Crystal record: WZnAl2 (I-4m2)

The starting structure is a calculated one from the Alexandria database (agm003163767).

The geometry is from r2SCAN (our DFT code, 500 eV cutoff) under symmetry constraints. Values from PBEsol (our DFT code), LDA+SOC (VASP) and the machine-learned potential SevenNet-0 follow a separate relaxation.

Computing times, on virtual CPUs of a shared AMD EPYC server
Method | k-points | One run
r2SCAN (our DFT code) | 11×11×11 | 39 s on 1 CPU
PBEsol (our DFT code) | 11×11×11 | 21 s on 1 CPU
LDA+SOC (VASP) | 11×11×11 | not given
mBEEF (VASP) | 11×11×11 | not given
r2SCAN+rVV10 (VASP) | 11×11×11 | not given
HSE06 (our DFT code) | 9×9×9 | 32 s on 4 CPUs
SevenNet-0 | n/a | under 1 s on 1 CPU
One run is the wall time to compute the 4-atom cell from scratch, at fixed geometry with those k-points, plus any analysis of its bands, orbitals and charges, which differs between methods.

The density of states is a broadened average over interpolated bands, and can be 20% or more from the value at the Fermi level itself.

Formation energy (eV/atom): r2SCAN gives −0.122, PBEsol gives −0.095, LDA+SOC gives −0.104, SevenNet-0 gives −0.088
Volume per atom (Å³): r2SCAN gives 14.49, PBEsol gives 14.40, LDA+SOC gives 14.11, SevenNet-0 gives 14.74
Bulk modulus (GPa): PBEsol gives 159
Density of states at E_F (states/eV per atom): r2SCAN gives 0.12, PBEsol gives 0.14, LDA+SOC gives 0.13
Shear modulus (GPa): PBEsol gives 110
Debye temperature from elasticity (K): PBEsol gives 480
Highest phonon at Γ (cm⁻¹): PBEsol gives 361, SevenNet-0 gives 289

It has no band gap in r2SCAN, and the states at the Fermi level are mainly W d.

At 0 K, PBEsol finds no imaginary vibration in a supercell of 256 atoms, though SevenNet-0 finds it unstable against strain.

Tetragonal, I-4m2 (No. 119), with a = 3.703 Å, c = 8.457 Å
Al 2b (0, 0, 1/2), 2c (0, 1/2, 1/4)
Zn 2d (1/2, 0, 1/4)
W 2a (0, 0, 0)